Crystal record: Na2Li2OTe (R3m)

The starting structure is that of Li2O (Fm-3m), with half of the Li replaced by Na and half of the O replaced by Te in one ordered arrangement.

Method
The geometry is from PBEsol (VASP, 520 eV cutoff) under symmetry constraints. Single-point runs followed with the hybrid HSE06@PBE (GPAW). Values from the machine-learned potential MACE-MPA-0 follow a separate relaxation.

Computing times, on virtual CPUs of a shared server
Method | k-points | One run
PBEsol (VASP) | 7×7×7 | not given
r2SCAN (VASP) | 7×7×7 | not given
HSE06@PBE (GPAW) | 4×4×4 | 6 min on 2 CPUs
MACE-MPA-0 | n/a | under 1 s on 1 CPU
One run is the wall time to compute the 6-atom cell from scratch, at fixed geometry with those k-points, plus any analysis of its bands, orbitals and charges, which differs between methods.

A machine-learned potential finds that this structure, once disturbed, distorts and gains at least 190 meV per atom. Spin-orbit coupling is left out of the properties listed below, though the crystal holds Te.

Structure
The crystal is trigonal (R3m). Its primitive cell in POSCAR format:
Na2Li2OTe
1.0
-2.2348 3.8707 0
2.2348 3.8707 0
-2.2348 -1.2902 -6.575
Li O Na Te
2 1 2 1
Direct
0.8977 0.2045 0.3068
0.3547 0.2906 0.9359
0.9932 0.0135 0.0203
0.6488 0.7024 0.0536
0.1051 0.7898 0.6846
0.5004 0.9992 0.4988

Properties
Property | PBEsol | HSE06@PBE | MACE-MPA-0
Band gap (eV) | 0.96 | 1.73 | n/a
Formation energy (eV/atom) | −1.017 | n/a | −1.054
Volume per atom (Å³) | 18.96 | n/a | 19.98
Harmonic-mean electron mass (m_e) | 0.264 | n/a | n/a

In PBEsol the gap is direct; the valence edge is mainly Te p. Local-orbital PBE+D3 in the program CP2K has no result, as it failed a test of convergence.

Stability
At 0 K, MACE-MPA-0 finds it unstable, with imaginary vibration at the zone centre (down to 133i cm⁻¹).